Crystal record: Sc2ZrZnN (P4/mmm)

This crystal was built from Sc2TiZnN (P4/mmm) by replacing Ti by Zr.

Method
The DFT code relaxed the cell in r2SCAN, with the DFT code's soft PAW datasets, plane waves to 500 eV, Gaussian smearing of 0.1 eV. A copy was also relaxed with PBEsol.

Computing times, on virtual CPUs of a shared AMD EPYC server
Method | k-points | One run
r2SCAN | 8×8×9 | 40 s on 1 CPU
PBEsol | 8×8×9 | 31 s on 1 CPU
r2SCAN (second run) | 8×8×9 | 22 s on 1 CPU
HSE06 | 7×7×7 | 46 s on 2 CPUs
One run is the wall time to compute the 5-atom cell from scratch, at fixed geometry with those k-points, plus any analysis of its bands, orbitals and charges, which differs between methods.

The plasma energy is the unscreened one, from the bands' slopes on the Fermi surface, which was sampled on a fine grid of its own, and not on the k-mesh. It is not the plasmon's energy, which is shifted by transitions between bands. Among metals that have been measured, Drude fits to optical data mostly come within 10% of such values for simple and noble metals. They are up to about 40% lower for transition metals and their compounds, and lower still for strongly correlated ones. The mean over directions is a root mean square. The product ρλ of resistivity and mean free path follows from the Fermi surface alone, which was sampled on a fine grid of its own, and not on the k-mesh. It assumes one mean free path λ for all electrons, and gives neither ρ nor λ by itself. The smaller it is, the less resistivity a thin film's or wire's surfaces add. As a guide to real films it is rough: among metals that have been measured, fits to resistivity against thickness match it for some, and are larger for most, at times tenfold. The mean over directions is a harmonic one, and can be far from the value in any one direction: here the values in the basal plane and along c differ by a factor of up to 1.8.

Structure
The crystal is tetragonal (P4/mmm). Its primitive cell in extended XYZ format, in Å:
5
Lattice="4.3644 0 0 0 4.3644 0 0 0 4.4528" pbc="T T T"
N 0 0 2.226
Sc 0 2.182 2.226
Sc 2.182 0 2.226
Zr 0 0 0
Zn 2.182 2.182 0

Properties
Method | Formation energy (eV/atom) | Volume per atom (Å³) | Drude plasma energy (mean over directions), in eV | Resistivity times mean free path, ρλ (mean over directions), in 10⁻¹⁶ Ω m²
r2SCAN | −1.065 | 16.96 | 3.19 | 20.5
PBEsol | −1.018 | 16.57 | 3.18 | 20.3

It has no band gap in r2SCAN, and the states at the Fermi level are mainly Sc d and Zr d. It has none in HSE06 either.

Stability
At 0 K, PBEsol finds an imaginary vibration in a supercell of 1080 atoms, which may only come from too few k-points.